Relaxed structures: Pd5Ag2Bi

One point defect at a time was put into Pd5Ag2Bi: Ag-on-Pd antisite (next to 4 Ag, 2 Bi and 6 Pd); Pd-on-Bi antisite. The perfect cell has 32 atoms. Its lattice was held, and the atoms relaxed.

A neutral Ag-on-Pd antisite (next to 4 Ag, 2 Bi and 6 Pd) in Pd5Ag2Bi (C2/m), 32-atom cell, relaxed in r2SCAN:
32
Lattice="-8.2621 0 0 0 8.2621 0 2.0655 -2.0655 -7.7705" pbc="T T T"
Pd -2.073 1.989 -7.759
Pd -6.19 2.087 -7.767
Bi -4.118 4.123 -7.762
Bi -0.014 4.135 -7.765
Pd -6.197 -0.003 -5.811
Pd -4.132 2.047 -5.8
Pd 0.003 2.048 -5.813
Pd -6.196 4.133 -5.806
Pd -2.066 4.134 -5.842
Pd -4.132 6.215 -5.825
Pd 0.003 6.215 -5.803
Ag -2.065 -0.002 -5.685
Ag -6.196 2.067 -3.906
Ag -2.066 2.107 -3.888
Ag -4.132 4.142 -3.886
Ag 0 4.135 -3.886
Ag -6.19 6.194 -3.901
Ag -2.072 6.158 -3.884
Ag -4.167 -0.012 -3.842
Ag 0.037 -0.004 -3.842
Pd -2.07 -0.013 -1.992
Pd -4.134 2.076 -1.991
Pd 0.003 2.076 -1.987
Pd -6.193 4.144 -1.977
Pd 0.001 6.188 -1.967
Pd -6.193 -0.016 -1.939
Pd -2.071 4.145 -1.949
Pd -4.133 6.187 -1.936
Bi -6.25 2.072 -0.053
Bi -2.012 2.062 -0.058
Pd -4.115 0.077 0
Pd -0.015 8.24 -0.007

A neutral Ag-on-Pd antisite (next to 4 Ag, 2 Bi and 6 Pd) in Pd5Ag2Bi (C2/m), 32-atom cell, relaxed in PBEsol:
32
Lattice="-8.1832 0 -0.0001 0 8.1832 0.0001 2.0458 -2.0458 -7.7004" pbc="T T T"
Pd -2.051 1.986 -7.694
Pd -6.133 2.064 -7.699
Bi -4.08 4.085 -7.694
Bi -0.012 4.094 -7.696
Pd -6.138 -0.002 -5.754
Pd 0.004 2.032 -5.756
Pd -6.138 4.093 -5.751
Pd -2.046 4.094 -5.779
Pd -4.095 6.152 -5.766
Pd -4.095 2.031 -5.748
Pd 0.004 6.153 -5.749
Ag -2.045 -0.001 -5.646
Ag -6.136 2.047 -3.867
Ag -2.047 2.079 -3.852
Ag -4.092 4.1 -3.85
Ag -6.133 6.136 -3.864
Ag -4.123 -0.008 -3.812
Ag 0.032 -0.003 -3.812
Ag 0 4.095 -3.85
Ag -2.05 6.105 -3.849
Pd -2.05 -0.011 -1.972
Pd -4.094 2.054 -1.968
Pd 0.002 2.055 -1.969
Pd -6.134 4.102 -1.961
Pd 0.002 6.129 -1.951
Pd -6.134 -0.013 -1.928
Pd -2.05 4.103 -1.938
Pd -4.093 6.129 -1.93
Pd -4.08 0.06 -0.002
Bi -2 2.043 -0.048
Bi -6.183 2.051 -0.045
Pd -0.012 8.164 -0.006

A neutral Pd-on-Bi antisite in Pd5Ag2Bi (C2/m), 32-atom cell, relaxed in r2SCAN:
{"group": "C2/m", "cell": {"a": 11.684, "b": 11.684, "c": 8.301, "beta": 110.6}, "sites": [["Ag", "4i", 0.1255, 0.5, 0.5013], ["Ag", "4i", 0.1256, 0, 0.5031], ["Ag", "8j", 0.1249, 0.2499, 0.4998], ["Bi", "2b", 0, 0.5, 0], ["Bi", "4e", 0.25, 0.25, 0], ["Pd", "2a", 0, 0, 0], ["Pd", "4g", 0, 0.243, 0], ["Pd", "4i", 0.2429, 0, 0.0007], ["Pd", "8j", 0.0603, 0.1233, 0.7499], ["Pd", "8j", 0.0629, 0.3747, 0.7505], ["Pd", "8j", 0.1856, 0.1231, 0.2511], ["Pd", "8j", 0.1872, 0.3744, 0.2487]]}

A neutral Pd-on-Bi antisite in Pd5Ag2Bi (C2/m), 32-atom cell, relaxed in PBEsol:
{"group": "C2/m", "cell": {"a": 11.573, "b": 11.573, "c": 8.226, "beta": 110.59}, "sites": [["Ag", "4i", 0.1254, 0.5, 0.5009], ["Ag", "4i", 0.1257, 0, 0.5035], ["Ag", "8j", 0.1251, 0.2499, 0.5002], ["Bi", "2b", 0, 0.5, 0], ["Bi", "4e", 0.25, 0.25, 0], ["Pd", "2a", 0, 0, 0], ["Pd", "4g", 0, 0.243, 0], ["Pd", "4i", 0.2428, 0, 0.0007], ["Pd", "8j", 0.0598, 0.1231, 0.7495], ["Pd", "8j", 0.0628, 0.3746, 0.7497], ["Pd", "8j", 0.1854, 0.1229, 0.2516], ["Pd", "8j", 0.1874, 0.3743, 0.2494]]}
